Relaxed structures: Si6C5Ge

One point defect at a time was put into Si6C5Ge: C vacancy (site 1 of 2); C vacancy (site 2 of 2); Si vacancy (site 3 of 3). The perfect cell has 36 atoms. Its lattice was held, and the atoms relaxed.

A neutral C vacancy (site 1 of 2) in Si6C5Ge (P31m), 36-atom cell, relaxed in r2SCAN (VASP):
35
Lattice="2.778 -4.8117 -5.2763 -5.5561 0 -5.2763 2.778 4.8117 -5.2763" pbc="T T T"
Si -0.02 0 -15.565
Ge 0.001 0 -12.506
Si -0.027 -3.123 -10.528
Si -0.027 3.123 -10.528
Si -0.006 0 -10.244
C -1.843 -3.119 -9.894
C 0.986 -1.63 -9.872
C -1.939 0 -9.856
C 3.624 0 -9.905
C 0.986 1.63 -9.872
C -1.843 3.119 -9.894
Si -1.719 -2.978 -7.975
Si 1.054 -1.811 -7.963
Si 3.445 0 -7.989
Si 1.054 1.811 -7.963
Si -1.719 2.978 -7.975
Si -2.136 0 -7.932
C 0.03 -3.234 -7.335
C 2.776 -1.588 -7.254
C 2.776 1.588 -7.254
C 0.03 3.234 -7.335
C -2.784 -1.61 -7.21
C -2.784 1.61 -7.21
Ge -0.04 0 -7.131
Si 0.016 -3.232 -5.354
Si 0.016 3.232 -5.354
Si 2.78 -1.594 -5.315
Si 2.78 1.594 -5.315
Si 0.087 0 -4.854
C 1.005 -1.713 -4.607
C 1.005 1.713 -4.607
Si -2.136 0 -3.128
Si 1.064 -1.855 -2.692
Si 1.064 1.855 -2.692
Ge -0.057 0 -2.041

A neutral C vacancy (site 1 of 2) in Si6C5Ge (P31m), 36-atom cell, relaxed in PBE (VASP):
35
Lattice="2.7931 -4.8378 -5.3037 -5.5862 0 -5.3037 2.7931 4.8378 -5.3037" pbc="T T T"
Si -0.017 0 -15.629
Ge 0.001 0 -12.569
Si -0.023 -3.148 -10.589
Si -0.023 3.148 -10.589
Si -0.005 0 -10.284
C 3.642 0 -9.958
C -1.849 -3.136 -9.947
C 0.992 -1.646 -9.927
C -1.949 0 -9.911
C 0.992 1.646 -9.927
C -1.849 3.136 -9.947
Si -1.726 -2.988 -8.02
Si 1.063 -1.83 -8.008
Si -2.154 0 -7.981
Si 3.456 0 -8.033
Si 1.063 1.83 -8.008
Si -1.726 2.988 -8.02
C 0.028 -3.253 -7.366
C 0.028 3.253 -7.366
C -2.799 -1.618 -7.251
C 2.79 -1.598 -7.293
C -2.799 1.618 -7.251
C 2.79 1.598 -7.293
Ge -0.039 0 -7.175
Si 0.016 -3.247 -5.382
Si 0.016 3.247 -5.382
Si 2.796 -1.602 -5.346
Si 2.796 1.602 -5.346
Si 0.078 0 -4.874
C 1.01 -1.721 -4.636
C 1.01 1.721 -4.636
Si -2.163 0 -3.103
Si 1.074 -1.87 -2.712
Si 1.074 1.87 -2.712
Ge -0.054 0 -2.046

A neutral C vacancy (site 2 of 2) in Si6C5Ge (P31m), 36-atom cell, relaxed in r2SCAN (VASP):
{"group": "R3", "cell": {"a": 9.623, "c": 15.829}, "sites": [["C", "3a", 0, 0, 0.1277], ["C", "3a", 0, 0, 0.4574], ["C", "9b", 0.0067, 0.6674, 0.4586], ["C", "9b", 0.2156, 0.7686, 0.2876], ["C", "9b", 0.2163, 0.7677, 0.9591], ["C", "9b", 0.2168, 0.7679, 0.6279], ["Ge", "9b", 0.0076, 0.3404, 0.4562], ["Si", "3a", 0, 0, 0.0063], ["Si", "3a", 0, 0, 0.3356], ["Si", "3a", 0, 0, 0.6679], ["Si", "9b", 0.0022, 0.3344, 0.3132], ["Si", "9b", 0.0031, 0.6673, 0.3358], ["Si", "9b", 0.1842, 0.1166, 0.8415], ["Si", "9b", 0.2047, 0.7438, 0.1694], ["Si", "9b", 0.2056, 0.7467, 0.8383]]}

A neutral C vacancy (site 2 of 2) in Si6C5Ge (P31m), 36-atom cell, relaxed in PBE (VASP):
{"group": "R3", "cell": {"a": 9.676, "c": 15.911}, "sites": [["C", "3a", 0, 0, 0.1276], ["C", "3a", 0, 0, 0.4574], ["C", "9b", 0.0068, 0.6674, 0.4585], ["C", "9b", 0.2157, 0.7685, 0.2878], ["C", "9b", 0.2162, 0.7675, 0.9592], ["C", "9b", 0.2169, 0.7679, 0.6279], ["Ge", "9b", 0.0077, 0.3402, 0.4562], ["Si", "3a", 0, 0, 0.0063], ["Si", "3a", 0, 0, 0.3357], ["Si", "3a", 0, 0, 0.6684], ["Si", "9b", 0.002, 0.3343, 0.3124], ["Si", "9b", 0.003, 0.6672, 0.336], ["Si", "9b", 0.1831, 0.1169, 0.8414], ["Si", "9b", 0.2039, 0.7426, 0.1696], ["Si", "9b", 0.2052, 0.7461, 0.8385]]}

A neutral Si vacancy (site 3 of 3) in Si6C5Ge (P31m), 36-atom cell, relaxed in r2SCAN (VASP):
{"group": "R3m", "cell": {"a": 9.623, "c": 15.829}, "sites": [["C", "9b", 0.2126, 0.4251, 0.6297], ["C", "9b", 0.2168, 0.4336, 0.2957], ["C", "9b", 0.2183, 0.4366, 0.9601], ["C", "18c", 0.0008, 0.3273, 0.1286], ["Ge", "3a", 0, 0, 0.0086], ["Ge", "3a", 0, 0, 0.4605], ["Ge", "3a", 0, 0, 0.7948], ["Si", "3a", 0, 0, 0.3173], ["Si", "3a", 0, 0, 0.6519], ["Si", "9b", 0.2063, 0.4126, 0.1749], ["Si", "9b", 0.2072, 0.4144, 0.5101], ["Si", "9b", 0.2122, 0.4244, 0.84], ["Si", "18c", 0.0011, 0.3342, 0.339]]}

A neutral Si vacancy (site 3 of 3) in Si6C5Ge (P31m), 36-atom cell, relaxed in PBE (VASP):
{"group": "R3m", "cell": {"a": 9.676, "c": 15.911}, "sites": [["C", "9b", 0.2123, 0.4247, 0.63], ["C", "9b", 0.2168, 0.4335, 0.2957], ["C", "9b", 0.2184, 0.4368, 0.9598], ["C", "18c", 0.0008, 0.3276, 0.1285], ["Ge", "3a", 0, 0, 0.0095], ["Ge", "3a", 0, 0, 0.4607], ["Ge", "3a", 0, 0, 0.7948], ["Si", "3a", 0, 0, 0.317], ["Si", "3a", 0, 0, 0.6513], ["Si", "9b", 0.2059, 0.4118, 0.1751], ["Si", "9b", 0.2068, 0.4136, 0.5103], ["Si", "9b", 0.212, 0.424, 0.8396], ["Si", "18c", 0.0014, 0.3341, 0.339]]}
